Computed properties of Pb4S2SeTe (Pmmm)

The starting structure is that of Pb2STe (P4/mmm), with half of the Te replaced by Se in one ordered arrangement.

How was it computed?
r2SCAN: meta-GGA DFT (VASP), gave the structure
PBEsol: plane-wave DFT (VASP), relaxed for itself
SevenNet-0: machine-learned potential, relaxed for itself

Computing times, on virtual CPUs of a shared server
Method | k-points | One run
r2SCAN (VASP) | 9×6×4 | not given
r2SCAN (GPAW) | 9×6×4 | 5.5 min on 8 CPUs
PBEsol (VASP) | 9×6×4 | not given
SevenNet-0 | n/a | under 1 s on 1 CPU
One run is the wall time to compute the 8-atom cell from scratch, at fixed geometry with those k-points, plus any analysis of its bands, orbitals and charges, which differs between methods.

A machine-learned potential finds that this structure, once disturbed, distorts and gains at least 13 meV per atom. Spin-orbit coupling is left out of the properties listed below, though the crystal holds Pb and Te. The formation energy's elemental references include the S8 molecule.

Where are the atoms?
data_Pb4S2SeTe
_symmetry_space_group_name_H-M 'Pmmm'
_symmetry_Int_Tables_number 47
_cell_length_a 4.367
_cell_length_b 6.199
_cell_length_c 8.737
_cell_angle_alpha 90
_cell_angle_beta 90
_cell_angle_gamma 90
loop_
_atom_site_label
_atom_site_fract_x
_atom_site_fract_y
_atom_site_fract_z
S1 0 0.5 0.2475
Se1 0.5 0 0
Te1 0.5 0 0.5
Pb1 0 0 0.2376
Pb2 0.5 0.5 0
Pb3 0.5 0.5 0.5

What does the calculation predict?
Property | Method and value
Band gap (eV) | r2SCAN gives 0.43, PBEsol gives 0.00
Formation energy (eV/atom) | r2SCAN gives −0.585, PBEsol gives −0.453, SevenNet-0 gives −0.485
Volume per atom (Å³) | r2SCAN gives 29.56, PBEsol gives 28.45, SevenNet-0 gives 29.96

In r2SCAN the gap is nearly direct; the valence edge is mainly Pb s, Se p and Te p; the conduction edge is mainly Pb p and S s.

What is known of its stability?
At 0 K, SevenNet-0 finds it unstable, with imaginary vibration at the zone centre (down to 72i cm⁻¹).